Relaxed structures from a DFT study of As on C's site in Si2CN4 (Aea2)

They can include metastable forms and reference structures, such as a clean host or a free molecule. Learned potentials proposed many of the starting structures, and made any amorphous part.

A periodic cell (AsC11N48Si24, charge +1), relaxed in r2SCAN:
84
Lattice="10.9346 0 0 5.4673 -6.963 -7.2743 5.4673 6.963 -7.2743" pbc="T T T"
C 16.412 -0.008 -14.354
N 13.83 -1.174 -11.853
C 13.691 0.023 -11.891
C 19.11 -0.039 -11.882
N 13.561 1.223 -11.871
N 19.006 1.162 -11.872
N 19.203 -1.243 -11.831
Si 7.624 -4.166 -9.69
Si 13.119 -4.136 -9.707
Si 10.391 -2.814 -9.71
Si 15.826 -2.776 -9.724
Si 11.489 2.814 -9.713
Si 16.986 2.783 -9.718
Si 8.764 4.138 -9.709
Si 14.25 4.164 -9.697
C 10.938 -0.001 -9.461
C 16.411 0.004 -9.455
N 10.624 -1.167 -9.423
N 16.02 -1.133 -9.432
N 16.803 1.141 -9.409
N 11.252 1.164 -9.439
N 8.905 -3.292 -8.953
N 12.973 3.289 -8.955
N 11.628 -3.742 -8.949
N 17.098 -3.635 -8.946
N 14.359 -3.233 -8.94
N 7.516 3.253 -8.94
N 15.715 3.649 -8.946
N 10.25 3.737 -8.95
Si 11.466 -4.149 -7.281
Si 5.955 -3.945 -7.273
Si 8.739 -2.841 -7.291
Si 14.148 -2.777 -7.284
Si 7.721 2.784 -7.286
Si 13.14 2.839 -7.295
Si 15.914 3.959 -7.27
Si 10.414 4.135 -7.28
N 11.064 -5.771 -7.056
N 8.32 -1.218 -7.109
N 13.602 -1.193 -7.114
C 8.283 -0.013 -7.143
C 13.592 0.014 -7.141
N 8.255 1.193 -7.132
N 13.572 1.219 -7.121
N 10.824 5.755 -7.057
N 5.278 -5.495 -6.979
N 5.592 5.533 -6.951
N 7.495 -3.765 -6.529
N 12.992 -3.813 -6.531
N 10.247 -3.184 -6.526
N 15.701 -2.96 -6.516
N 6.175 2.979 -6.518
N 11.63 3.165 -6.527
N 8.888 3.808 -6.531
N 14.376 3.766 -6.524
Si 13.143 -4.179 -4.86
Si 7.668 -4.127 -4.854
Si 10.416 -2.821 -4.855
Si 11.46 2.802 -4.854
Si 8.738 4.167 -4.859
Si 4.926 -2.77 -4.813
Si 6.014 2.783 -4.817
Si 14.197 4.12 -4.847
N 10.86 -1.212 -4.578
C 10.938 -0.009 -4.617
N 11.016 1.195 -4.576
N 5.316 -1.186 -4.396
C 5.462 0.008 -4.444
N 5.605 1.203 -4.397
N 6.142 -3.793 -4.121
N 11.619 -3.823 -4.117
N 3.41 -3.189 -4.106
N 8.88 -3.126 -4.107
N 12.998 3.097 -4.103
N 7.531 3.184 -4.106
N 4.799 3.809 -4.121
N 10.261 3.808 -4.116
N 3.069 -1.138 -2.216
C 2.669 -0.013 -2.172
C 8.275 0.016 -2.181
N 7.896 1.151 -2.202
N 8.738 -1.111 -2.063
N 2.181 1.106 -2.029
As 10.961 0.015 -0.493

A periodic cell (AsC11N48Si24, charge -1), relaxed in r2SCAN:
84
Lattice="10.9346 0 0 5.4673 -6.963 -7.2743 5.4673 6.963 -7.2743" pbc="T T T"
C 16.405 -0.001 -14.323
N 19.269 -1.25 -11.866
C 19.116 -0.056 -11.877
C 13.691 0.063 -11.884
N 13.563 1.259 -11.895
N 13.857 -1.13 -11.794
N 18.924 1.133 -11.807
Si 13.144 -4.157 -9.71
Si 7.683 -4.122 -9.688
Si 10.424 -2.832 -9.722
Si 15.875 -2.82 -9.684
Si 11.449 2.821 -9.717
Si 16.928 2.82 -9.682
Si 8.727 4.149 -9.705
Si 14.186 4.119 -9.68
N 10.837 -1.206 -9.522
C 10.936 -0.005 -9.545
N 11.034 1.196 -9.506
N 16.156 -1.18 -9.389
C 16.398 -0.001 -9.429
N 16.636 1.18 -9.402
N 8.911 -3.146 -8.953
N 12.964 3.129 -8.951
N 11.636 -3.791 -8.944
N 17.115 -3.748 -8.939
N 14.37 -3.23 -8.939
N 7.502 3.216 -8.937
N 15.691 3.749 -8.937
N 10.236 3.783 -8.944
Si 11.474 -4.153 -7.268
Si 8.778 -2.764 -7.28
Si 14.187 -2.849 -7.27
Si 7.679 2.85 -7.263
Si 13.094 2.764 -7.272
Si 10.396 4.151 -7.27
Si 6.003 -4.097 -7.232
Si 15.867 4.104 -7.231
N 13.62 -1.272 -7.06
N 8.501 -1.116 -7.066
C 13.522 -0.072 -7.07
C 8.35 0.076 -7.072
N 11.029 -5.763 -7.015
N 13.388 1.123 -7.023
N 8.232 1.274 -7.021
N 10.845 5.761 -7.027
N 5.653 -5.631 -6.745
N 5.292 5.636 -6.745
N 13.006 -3.872 -6.52
N 7.531 -3.643 -6.517
N 10.283 -3.155 -6.517
N 15.725 -3.032 -6.537
N 6.139 3.031 -6.535
N 11.584 3.153 -6.517
N 14.334 3.663 -6.52
N 8.862 3.878 -6.52
Si 7.667 -4.088 -4.872
Si 14.205 4.096 -4.871
Si 13.136 -4.205 -4.836
Si 4.911 -2.796 -4.847
Si 10.419 -2.816 -4.832
Si 6.023 2.791 -4.847
Si 11.449 2.823 -4.831
Si 8.729 4.213 -4.835
N 10.834 -1.196 -4.564
C 10.934 0.006 -4.582
N 5.171 -1.167 -4.486
C 5.468 -0.001 -4.519
N 5.763 1.165 -4.472
N 11.031 1.208 -4.543
N 11.621 -3.81 -4.092
N 6.162 -3.724 -4.099
N 3.413 -3.223 -4.095
N 8.894 -3.143 -4.092
N 7.521 3.222 -4.098
N 12.973 3.156 -4.096
N 4.772 3.716 -4.101
N 10.249 3.824 -4.096
N 2.931 -1.172 -2.205
C 2.801 0.027 -2.22
C 8.131 -0.037 -2.214
N 2.674 1.226 -2.173
N 8.003 1.161 -2.237
N 8.254 -1.235 -2.13
As 10.937 0.003 -0.552

A periodic cell (AsC11N48Si24, charge -3), relaxed in r2SCAN:
84
Lattice="10.9346 0 0 5.4673 -6.963 -7.2743 5.4673 6.963 -7.2743" pbc="T T T"
C 16.404 -0.012 -14.343
As 12.074 -0.159 -14.104
C 13.207 -0.023 -12.318
C 19.106 -0.05 -11.858
N 19.279 -1.24 -11.811
N 13.736 -1.116 -11.813
N 18.88 1.135 -11.807
N 13.488 1.171 -11.848
Si 13.157 -4.155 -9.72
Si 7.664 -4.111 -9.701
Si 10.426 -2.843 -9.73
Si 15.871 -2.797 -9.703
Si 11.471 2.821 -9.733
Si 16.917 2.862 -9.683
Si 14.2 4.116 -9.704
Si 8.744 4.155 -9.731
C 10.957 -0.01 -9.553
N 10.832 -1.21 -9.537
N 11.058 1.191 -9.49
N 16.215 -1.162 -9.384
C 16.397 0.028 -9.446
N 16.607 1.217 -9.421
N 17.095 -3.757 -8.954
N 14.361 -3.193 -8.955
N 8.909 -3.146 -8.964
N 7.501 3.253 -8.955
N 10.239 3.765 -8.954
N 11.641 -3.795 -8.95
N 12.972 3.154 -8.944
N 15.709 3.816 -8.925
Si 11.479 -4.16 -7.277
Si 8.776 -2.774 -7.285
Si 14.197 -2.848 -7.281
Si 13.109 2.784 -7.273
Si 7.682 2.853 -7.285
Si 10.384 4.132 -7.279
Si 6.003 -4.165 -7.226
Si 15.906 4.188 -7.188
N 8.575 -1.11 -7.069
C 13.528 -0.064 -7.073
C 8.399 0.077 -7.132
N 8.268 1.272 -7.144
N 10.845 5.75 -7.07
N 11.047 -5.775 -7.029
N 13.618 -1.266 -7.049
N 13.406 1.133 -7.032
N 5.616 -5.626 -6.648
N 15.728 -3.038 -6.567
N 6.138 2.969 -6.562
N 13.005 -3.865 -6.529
N 7.528 -3.612 -6.535
N 10.289 -3.167 -6.53
N 11.59 3.155 -6.524
N 14.345 3.68 -6.528
N 8.869 3.846 -6.532
N 5.278 5.624 -6.513
Si 7.644 -4.219 -4.904
Si 4.927 -2.825 -4.878
Si 6.039 2.775 -4.862
Si 14.236 4.12 -4.885
Si 13.132 -4.198 -4.846
Si 10.385 -2.83 -4.84
Si 11.438 2.854 -4.831
Si 8.668 4.3 -4.845
N 5.168 -1.177 -4.57
N 10.762 -1.184 -4.593
C 5.462 -0.013 -4.55
C 10.911 0.015 -4.602
N 11.059 1.213 -4.56
N 5.751 1.153 -4.452
N 11.628 -3.771 -4.097
N 6.171 -3.692 -4.09
N 3.426 -3.243 -4.116
N 8.882 -3.196 -4.106
N 7.54 3.165 -4.111
N 12.972 3.188 -4.111
N 4.775 3.679 -4.095
N 10.227 3.846 -4.114
N 3.011 -1.149 -2.349
C 2.784 0.033 -2.251
N 8.285 -1.221 -2.198
C 8.182 -0.02 -2.195
N 2.653 1.233 -2.222
N 8.051 1.179 -2.155

A periodic cell (AsC11N48Si24, charge -2, atomic moments summing to 0.6 μB), relaxed in r2SCAN:
84
Lattice="10.9346 0 0 5.4673 -6.963 -7.2743 5.4673 6.963 -7.2743" pbc="T T T"
C 16.415 -0.004 -14.34
As 20.835 0.128 -14.113
C 19.457 -0.005 -12.197
C 13.699 0.056 -11.882
N 13.509 1.243 -11.853
N 19.302 -1.215 -11.823
N 13.933 -1.126 -11.818
N 19.007 1.118 -11.794
Si 7.676 -4.129 -9.692
Si 13.149 -4.141 -9.725
Si 10.417 -2.834 -9.731
Si 15.891 -2.837 -9.688
Si 11.453 2.831 -9.73
Si 16.934 2.806 -9.695
Si 8.72 4.148 -9.711
Si 14.206 4.12 -9.697
C 10.94 -0.004 -9.553
N 10.833 -1.205 -9.51
N 11.062 1.196 -9.53
N 16.205 -1.198 -9.432
C 16.405 -0.01 -9.444
N 16.585 1.18 -9.376
N 11.642 -3.787 -8.954
N 12.968 3.15 -8.961
N 10.236 3.778 -8.95
N 17.106 -3.781 -8.928
N 8.912 -3.162 -8.949
N 14.375 -3.219 -8.948
N 7.508 3.196 -8.949
N 15.708 3.763 -8.948
Si 11.492 -4.152 -7.276
Si 8.775 -2.782 -7.278
Si 14.189 -2.836 -7.276
Si 7.682 2.841 -7.278
Si 13.11 2.781 -7.282
Si 10.402 4.146 -7.278
Si 5.982 -4.133 -7.211
Si 15.885 4.138 -7.232
N 13.592 -1.264 -7.1
C 13.509 -0.063 -7.102
C 8.35 0.06 -7.078
N 8.248 1.26 -7.062
N 11.041 -5.766 -7.047
N 8.484 -1.136 -7.031
N 13.386 1.132 -7.05
N 10.845 5.758 -7.038
N 5.408 5.635 -6.777
N 5.686 -5.633 -6.679
N 6.147 3.028 -6.551
N 13.015 -3.862 -6.53
N 7.53 -3.663 -6.524
N 10.289 -3.166 -6.525
N 15.732 -2.977 -6.547
N 11.595 3.153 -6.527
N 14.346 3.662 -6.531
N 8.875 3.856 -6.529
Si 7.655 -4.101 -4.88
Si 6.028 2.807 -4.863
Si 14.213 4.162 -4.88
Si 13.18 -4.269 -4.842
Si 4.901 -2.772 -4.849
Si 10.437 -2.847 -4.837
Si 11.477 2.818 -4.839
Si 8.748 4.205 -4.849
N 10.821 -1.215 -4.561
C 10.959 -0.017 -4.597
N 11.094 1.182 -4.577
C 5.482 0.009 -4.52
N 5.815 1.164 -4.518
N 5.155 -1.148 -4.443
N 11.639 -3.838 -4.107
N 6.161 -3.699 -4.105
N 3.404 -3.192 -4.103
N 8.906 -3.177 -4.104
N 7.522 3.25 -4.109
N 12.988 3.167 -4.1
N 4.776 3.702 -4.103
N 10.252 3.783 -4.098
C 8.161 -0.023 -2.275
N 8.014 1.174 -2.309
N 2.906 -1.186 -2.159
N 8.281 -1.222 -2.215
C 2.756 0.011 -2.187
N 2.632 1.21 -2.177

A periodic cell (AsC11N48Si24, atomic moments summing to 0.7 μB), relaxed in r2SCAN:
84
Lattice="10.9346 0 0 5.4673 -6.963 -7.2743 5.4673 6.963 -7.2743" pbc="T T T"
C 16.394 0.008 -14.321
N 19.268 -1.229 -11.911
C 13.666 0.035 -11.887
C 19.135 -0.031 -11.895
N 13.54 1.233 -11.917
N 13.804 -1.161 -11.792
N 18.988 1.164 -11.815
Si 13.132 -4.165 -9.704
Si 7.667 -4.111 -9.689
Si 10.418 -2.819 -9.717
Si 15.844 -2.801 -9.698
Si 11.45 2.821 -9.713
Si 16.962 2.795 -9.704
Si 14.206 4.11 -9.683
Si 8.735 4.161 -9.704
N 10.79 -1.194 -9.475
C 10.932 0.002 -9.501
N 11.073 1.198 -9.465
N 16.082 -1.164 -9.384
C 16.404 -0.006 -9.44
N 16.727 1.153 -9.428
N 8.907 -3.165 -8.954
N 12.962 3.165 -8.952
N 11.627 -3.786 -8.948
N 17.102 -3.702 -8.943
N 14.36 -3.239 -8.938
N 7.509 3.23 -8.936
N 15.702 3.686 -8.941
N 10.241 3.791 -8.948
Si 11.464 -4.147 -7.271
Si 5.997 -4.005 -7.255
Si 8.769 -2.774 -7.281
Si 14.168 -2.829 -7.276
Si 7.704 2.826 -7.272
Si 13.096 2.778 -7.277
Si 15.878 3.988 -7.253
Si 10.4 4.159 -7.271
N 13.619 -1.251 -7.071
N 8.405 -1.148 -7.05
C 13.543 -0.049 -7.082
C 8.33 0.053 -7.086
N 8.276 1.256 -7.063
N 11.007 -5.753 -7.014
N 13.441 1.149 -7.035
N 10.845 5.768 -7.023
N 5.566 -5.583 -6.827
N 5.412 5.558 -6.836
N 12.998 -3.858 -6.525
N 7.525 -3.682 -6.522
N 10.275 -3.143 -6.52
N 15.711 -3.017 -6.528
N 6.155 2.987 -6.525
N 11.593 3.161 -6.518
N 14.346 3.683 -6.523
N 8.865 3.868 -6.523
Si 7.67 -4.107 -4.865
Si 14.203 4.111 -4.867
Si 13.143 -4.184 -4.843
Si 4.92 -2.788 -4.834
Si 10.417 -2.812 -4.836
Si 6.015 2.778 -4.827
Si 11.45 2.824 -4.836
Si 8.722 4.191 -4.839
C 10.931 0.007 -4.576
N 5.272 -1.186 -4.463
N 10.822 -1.195 -4.54
C 5.466 0.001 -4.48
N 11.038 1.209 -4.536
N 5.66 1.187 -4.408
N 6.151 -3.767 -4.111
N 11.623 -3.809 -4.104
N 3.411 -3.189 -4.1
N 8.891 -3.155 -4.093
N 7.526 3.184 -4.1
N 12.978 3.162 -4.097
N 4.787 3.77 -4.116
N 10.247 3.825 -4.103
N 2.949 -1.156 -2.201
C 2.754 0.032 -2.202
C 8.183 -0.035 -2.191
N 7.975 1.15 -2.197
N 8.434 -1.214 -2.1
N 2.516 1.214 -2.119
As 10.941 -0.01 -0.504

A periodic cell (AsC11N48Si24, charge +1), relaxed in r2SCAN:
84
Lattice="10.9346 0 0 5.4673 -6.963 -7.2743 5.4673 6.963 -7.2743" pbc="T T T"
C 16.449 -0.02 -14.335
N 13.406 1.186 -12.098
C 19.118 -0.067 -11.876
C 13.666 0.016 -11.949
N 19.046 1.137 -11.868
N 19.174 -1.274 -11.816
N 13.894 -1.157 -11.793
Si 13.157 -4.166 -9.721
Si 7.66 -4.129 -9.673
Si 10.439 -2.823 -9.72
Si 15.843 -2.764 -9.729
Si 11.468 2.822 -9.73
Si 16.985 2.806 -9.707
Si 14.215 4.111 -9.714
Si 8.768 4.16 -9.728
N 16.044 -1.116 -9.463
C 10.945 -0.003 -9.508
N 11.109 1.191 -9.511
N 10.78 -1.196 -9.45
C 16.419 0.027 -9.444
N 16.788 1.171 -9.357
N 11.649 -3.796 -8.965
N 17.126 -3.604 -8.951
N 8.934 -3.219 -8.962
N 14.372 -3.216 -8.954
N 12.977 3.172 -8.965
N 15.716 3.703 -8.958
N 10.258 3.783 -8.958
N 7.524 3.285 -8.945
As 5.932 -6.869 -7.31
Si 11.489 -4.172 -7.291
Si 5.998 -3.859 -7.275
Si 8.806 -2.766 -7.301
Si 14.136 -2.79 -7.301
Si 13.115 2.779 -7.296
Si 7.719 2.858 -7.288
Si 15.855 4.015 -7.281
Si 10.437 4.143 -7.28
N 13.519 -1.236 -7.107
N 8.488 -1.125 -7.116
C 13.546 -0.031 -7.11
C 8.339 0.069 -7.115
N 13.561 1.173 -7.06
N 8.205 1.266 -7.063
N 11.051 -5.78 -7.036
N 10.905 5.74 -7.028
N 5.303 -5.375 -6.902
N 16.029 5.682 -6.927
N 13.019 -3.86 -6.539
N 7.524 -3.634 -6.541
N 10.292 -3.179 -6.533
N 15.703 -2.912 -6.534
N 6.186 3.136 -6.535
N 11.611 3.117 -6.528
N 14.348 3.715 -6.518
N 8.894 3.876 -6.54
Si 13.165 -4.209 -4.863
Si 7.66 -4.107 -4.895
Si 8.766 4.179 -4.853
Si 10.434 -2.859 -4.849
Si 4.923 -2.748 -4.822
Si 6.037 2.836 -4.849
Si 11.467 2.768 -4.846
Si 14.19 4.098 -4.841
C 10.928 -0.042 -4.582
N 5.662 1.22 -4.565
N 11.047 1.159 -4.558
N 10.805 -1.24 -4.529
C 5.465 0.035 -4.537
N 5.257 -1.147 -4.433
N 11.645 -3.848 -4.116
N 6.159 -3.741 -4.128
N 3.424 -3.202 -4.116
N 8.913 -3.233 -4.108
N 13.008 3.07 -4.095
N 7.545 3.208 -4.115
N 4.801 3.799 -4.125
N 10.278 3.79 -4.115
N 3.032 -1.121 -2.297
N 8.43 -1.216 -2.181
C 2.715 0.026 -2.182
C 8.222 -0.029 -2.235
N 8.024 1.159 -2.237
N 2.318 1.164 -1.956

A periodic cell (AsC11N48Si24, charge +1), relaxed in r2SCAN:
84
Lattice="10.9346 0 0 5.4673 -6.963 -7.2743 5.4673 6.963 -7.2743" pbc="T T T"
C 16.373 0.013 -14.339
N 19.342 -1.208 -12.008
C 19.142 -0.021 -11.931
C 13.687 0.068 -11.872
N 13.785 -1.135 -11.831
N 18.963 1.167 -11.828
N 13.604 1.272 -11.85
Si 13.098 -4.156 -9.721
Si 7.659 -4.12 -9.705
Si 10.4 -2.81 -9.729
Si 15.823 -2.805 -9.703
Si 11.442 2.838 -9.714
Si 16.973 2.757 -9.724
Si 14.229 4.144 -9.671
Si 8.715 4.166 -9.716
N 10.745 -1.176 -9.495
C 10.944 0.013 -9.498
N 16.011 -1.169 -9.352
C 16.395 -0.03 -9.432
N 16.784 1.109 -9.442
N 11.146 1.201 -9.446
N 11.61 -3.769 -8.953
N 17.092 -3.696 -8.956
N 8.895 -3.173 -8.962
N 12.94 3.262 -8.957
N 10.219 3.788 -8.959
N 14.35 -3.29 -8.943
N 7.502 3.22 -8.945
N 15.686 3.593 -8.946
Si 11.436 -4.144 -7.277
Si 6.013 -4.003 -7.28
Si 8.757 -2.774 -7.292
Si 14.151 -2.849 -7.289
Si 7.734 2.803 -7.29
Si 13.075 2.783 -7.302
Si 15.877 3.865 -7.271
Si 10.391 4.165 -7.285
N 13.665 -1.253 -7.076
N 8.333 -1.163 -7.057
C 13.553 -0.053 -7.135
C 8.331 0.04 -7.101
N 13.429 1.144 -7.145
N 8.339 1.246 -7.09
N 10.975 -5.747 -7.032
N 10.846 5.772 -7.042
N 5.839 -5.671 -6.916
N 5.638 5.384 -6.9
N 12.974 -3.861 -6.536
N 7.517 -3.696 -6.515
N 10.26 -3.128 -6.526
N 15.682 -3.124 -6.534
N 6.17 2.923 -6.524
N 11.584 3.165 -6.529
N 14.349 3.657 -6.533
N 8.856 3.872 -6.532
Si 13.114 -4.176 -4.852
Si 14.202 4.104 -4.879
Si 8.714 4.211 -4.853
Si 7.677 -4.088 -4.841
Si 4.901 -2.822 -4.848
Si 10.41 -2.779 -4.845
Si 6.013 2.759 -4.814
Si 11.436 2.843 -4.847
N 5.271 -1.206 -4.567
N 10.863 -1.176 -4.561
C 10.947 0.028 -4.58
C 5.462 -0.02 -4.529
N 11.031 1.231 -4.523
N 5.659 1.164 -4.417
N 6.138 -3.78 -4.119
N 11.593 -3.811 -4.116
N 3.392 -3.193 -4.113
N 8.868 -3.07 -4.091
N 7.52 3.197 -4.112
N 12.962 3.193 -4.105
N 4.78 3.757 -4.127
N 10.236 3.846 -4.11
N 7.881 1.121 -2.26
N 2.928 -1.158 -2.204
C 2.715 0.026 -2.205
C 8.249 -0.013 -2.171
N 2.484 1.209 -2.147
N 8.695 -1.138 -1.969
As 10.504 -0.087 -0.104

A periodic cell (AsC11N48Si24, atomic moments summing to 0.7 μB), relaxed in r2SCAN:
84
Lattice="10.9346 0 0 5.4673 -6.963 -7.2743 5.4673 6.963 -7.2743" pbc="T T T"
As 11.676 -0.048 -14.373
C 16.404 0.021 -14.321
N 19.252 -1.224 -11.915
C 13.689 0.044 -11.869
C 19.138 -0.024 -11.9
N 13.531 1.239 -11.907
N 13.819 -1.154 -11.8
N 19.006 1.172 -11.813
Si 13.145 -4.162 -9.708
Si 7.673 -4.078 -9.693
Si 10.433 -2.801 -9.72
Si 15.85 -2.774 -9.707
Si 11.455 2.843 -9.725
Si 16.974 2.816 -9.705
Si 14.211 4.129 -9.692
Si 8.751 4.193 -9.724
N 10.824 -1.177 -9.481
C 10.938 0.023 -9.51
N 11.05 1.223 -9.482
N 16.043 -1.121 -9.439
C 16.409 0.025 -9.447
N 16.769 1.173 -9.391
N 11.636 -3.777 -8.955
N 8.92 -3.136 -8.959
N 12.969 3.171 -8.964
N 10.253 3.821 -8.958
N 17.124 -3.639 -8.948
N 14.369 -3.222 -8.947
N 7.523 3.272 -8.949
N 15.707 3.7 -8.949
Si 11.475 -4.137 -7.278
Si 5.998 -3.99 -7.27
Si 8.776 -2.759 -7.283
Si 14.176 -2.824 -7.284
Si 13.093 2.775 -7.292
Si 7.71 2.859 -7.289
Si 15.851 4.02 -7.267
Si 10.414 4.175 -7.279
N 13.607 -1.254 -7.069
C 13.533 -0.053 -7.095
C 8.307 0.067 -7.083
N 13.433 1.146 -7.062
N 8.222 1.269 -7.074
N 11.01 -5.739 -7.016
N 5.389 -5.535 -6.984
N 8.405 -1.133 -7.032
N 10.853 5.782 -7.015
N 16.036 5.655 -6.899
N 13.009 -3.854 -6.532
N 7.537 -3.693 -6.534
N 10.286 -3.129 -6.527
N 15.726 -2.983 -6.539
N 6.177 3.096 -6.535
N 11.595 3.164 -6.528
N 14.343 3.663 -6.523
N 8.88 3.88 -6.531
Si 13.157 -4.179 -4.851
Si 7.679 -4.089 -4.869
Si 14.204 4.12 -4.873
Si 4.932 -2.764 -4.846
Si 10.431 -2.804 -4.842
Si 6.023 2.82 -4.845
Si 11.46 2.829 -4.843
Si 8.739 4.19 -4.844
C 10.941 0.013 -4.579
N 11.052 1.214 -4.551
N 5.295 -1.166 -4.458
N 10.829 -1.188 -4.539
C 5.472 0.022 -4.531
N 5.645 1.213 -4.526
N 11.635 -3.805 -4.11
N 6.159 -3.75 -4.124
N 3.424 -3.174 -4.115
N 8.904 -3.149 -4.103
N 7.534 3.197 -4.107
N 12.986 3.168 -4.104
N 4.793 3.793 -4.119
N 10.258 3.83 -4.109
N 2.969 -1.118 -2.258
C 8.209 -0.022 -2.185
C 2.762 0.067 -2.23
N 7.989 1.161 -2.212
N 8.42 -1.208 -2.111
N 2.516 1.245 -2.105

A periodic cell (AsC11N48Si24, charge -2, atomic moments summing to 0.6 μB), relaxed in r2SCAN:
84
Lattice="10.9346 0 0 5.4673 -6.963 -7.2743 5.4673 6.963 -7.2743" pbc="T T T"
C 16.401 0.027 -14.302
N 19.327 -1.176 -11.87
C 19.155 0.016 -11.886
C 13.673 0.063 -11.894
N 13.558 1.262 -11.919
N 13.832 -1.129 -11.783
N 18.953 1.205 -11.822
Si 7.685 -4.15 -9.68
Si 13.141 -4.146 -9.703
Si 10.415 -2.817 -9.715
Si 15.867 -2.793 -9.689
Si 11.43 2.845 -9.699
Si 16.937 2.843 -9.691
Si 14.186 4.129 -9.679
Si 8.698 4.263 -9.671
N 10.831 -1.189 -9.493
C 10.933 0.012 -9.511
C 16.377 0.025 -9.466
N 11.038 1.214 -9.462
N 16.653 1.195 -9.465
N 16.094 -1.143 -9.407
N 8.907 -3.126 -8.957
N 11.635 -3.772 -8.939
N 17.118 -3.674 -8.949
N 14.36 -3.204 -8.94
N 7.504 3.214 -8.94
N 12.955 3.158 -8.945
N 15.679 3.729 -8.942
N 10.226 3.813 -8.935
Si 5.998 -4.11 -7.264
Si 11.472 -4.122 -7.261
Si 8.759 -2.759 -7.288
Si 14.2 -2.812 -7.27
Si 7.67 2.85 -7.267
Si 13.118 2.829 -7.262
Si 10.38 4.179 -7.267
Si 15.932 4.131 -7.248
N 13.695 -1.205 -7.075
N 8.477 -1.11 -7.078
C 13.587 -0.005 -7.062
C 8.354 0.085 -7.08
N 11.085 -5.741 -6.99
N 13.456 1.191 -6.996
N 8.269 1.285 -7.026
N 10.798 5.794 -6.99
N 5.673 -5.659 -6.885
N 5.593 5.6 -6.892
N 12.993 -3.793 -6.514
N 7.513 -3.621 -6.514
N 10.265 -3.139 -6.516
N 15.72 -3.053 -6.527
N 6.122 2.961 -6.53
N 11.596 3.199 -6.517
N 14.357 3.762 -6.531
N 8.853 3.875 -6.514
Si 7.649 -4.083 -4.878
Si 14.216 4.151 -4.867
Si 13.144 -4.128 -4.83
Si 4.913 -2.786 -4.842
Si 10.398 -2.787 -4.834
Si 6.009 2.788 -4.835
Si 11.464 2.865 -4.831
Si 8.714 4.217 -4.837
N 10.768 -1.155 -4.588
C 10.921 0.042 -4.596
N 11.062 1.239 -4.562
N 5.3 -1.174 -4.54
C 5.493 0.01 -4.491
N 5.711 1.19 -4.378
N 11.619 -3.758 -4.095
N 6.143 -3.747 -4.092
N 3.405 -3.143 -4.08
N 8.877 -3.137 -4.093
N 7.517 3.219 -4.096
N 12.978 3.217 -4.097
N 4.784 3.767 -4.107
N 10.239 3.842 -4.1
C 8.157 -0.02 -2.195
N 2.69 1.242 -2.193
N 8.006 1.176 -2.217
N 8.274 -1.219 -2.129
N 2.95 -1.103 -2.148
C 2.43 0.029 -1.922
As 11.179 -0.026 -0.744

A periodic cell (AsC11N48Si24, charge -2, atomic moments summing to 0.6 μB), relaxed in r2SCAN:
84
Lattice="10.9346 0 0 5.4673 -6.963 -7.2743 5.4673 6.963 -7.2743" pbc="T T T"
C 16.376 0.005 -14.356
As 11.204 0.041 -13.119
C 13.33 0.061 -12.144
N 19.301 -1.233 -11.867
N 13.813 -1.083 -11.888
C 19.088 -0.047 -11.89
N 13.674 1.266 -11.874
N 18.841 1.134 -11.841
Si 7.642 -4.13 -9.721
Si 13.148 -4.127 -9.726
Si 10.404 -2.858 -9.741
Si 15.858 -2.78 -9.714
Si 11.462 2.805 -9.726
Si 16.903 2.855 -9.698
Si 8.715 4.135 -9.72
Si 14.198 4.165 -9.678
N 10.783 -1.218 -9.546
C 10.943 -0.023 -9.535
C 16.359 0.037 -9.466
N 11.096 1.172 -9.453
N 16.548 1.225 -9.454
N 16.185 -1.153 -9.396
N 11.629 -3.788 -8.958
N 17.093 -3.718 -8.972
N 8.895 -3.189 -8.972
N 14.348 -3.162 -8.958
N 7.493 3.193 -8.962
N 12.966 3.172 -8.96
N 10.229 3.763 -8.97
N 15.704 3.807 -8.929
Si 6.007 -4.189 -7.286
Si 11.457 -4.145 -7.284
Si 8.741 -2.799 -7.298
Si 14.196 -2.843 -7.276
Si 7.678 2.801 -7.289
Si 13.1 2.801 -7.286
Si 10.365 4.147 -7.295
N 5.734 -5.785 -7.169
Si 15.932 4.105 -7.206
N 8.444 -1.153 -7.087
C 8.373 0.046 -7.136
C 13.574 -0.039 -7.051
N 8.343 1.25 -7.135
N 10.79 5.77 -7.087
N 11.042 -5.761 -7.037
N 13.736 -1.233 -7.002
N 13.39 1.151 -7.036
N 6.119 2.859 -6.572
N 5.598 5.483 -6.647
N 12.98 -3.833 -6.533
N 7.507 -3.667 -6.53
N 10.258 -3.154 -6.536
N 15.711 -3.151 -6.546
N 11.583 3.186 -6.538
N 14.344 3.707 -6.543
N 8.844 3.844 -6.548
Si 13.104 -4.184 -4.852
Si 7.694 -4.136 -4.877
Si 4.918 -2.851 -4.872
Si 10.389 -2.785 -4.853
Si 6.025 2.738 -4.862
Si 11.414 2.871 -4.852
Si 14.207 4.099 -4.888
Si 8.665 4.287 -4.875
N 5.201 -1.213 -4.572
N 10.812 -1.158 -4.633
C 10.915 0.044 -4.627
N 11.021 1.244 -4.572
C 5.488 -0.045 -4.523
N 5.776 1.119 -4.398
N 6.155 -3.776 -4.114
N 11.605 -3.754 -4.105
N 3.409 -3.24 -4.113
N 8.871 -3.09 -4.099
N 7.509 3.214 -4.117
N 12.949 3.187 -4.125
N 4.758 3.67 -4.116
N 10.209 3.862 -4.125
C 2.732 0.006 -2.254
N 2.585 1.201 -2.258
N 2.912 -1.188 -2.228
C 8.201 0.016 -2.169
N 8.071 1.213 -2.199
N 8.305 -1.184 -2.094
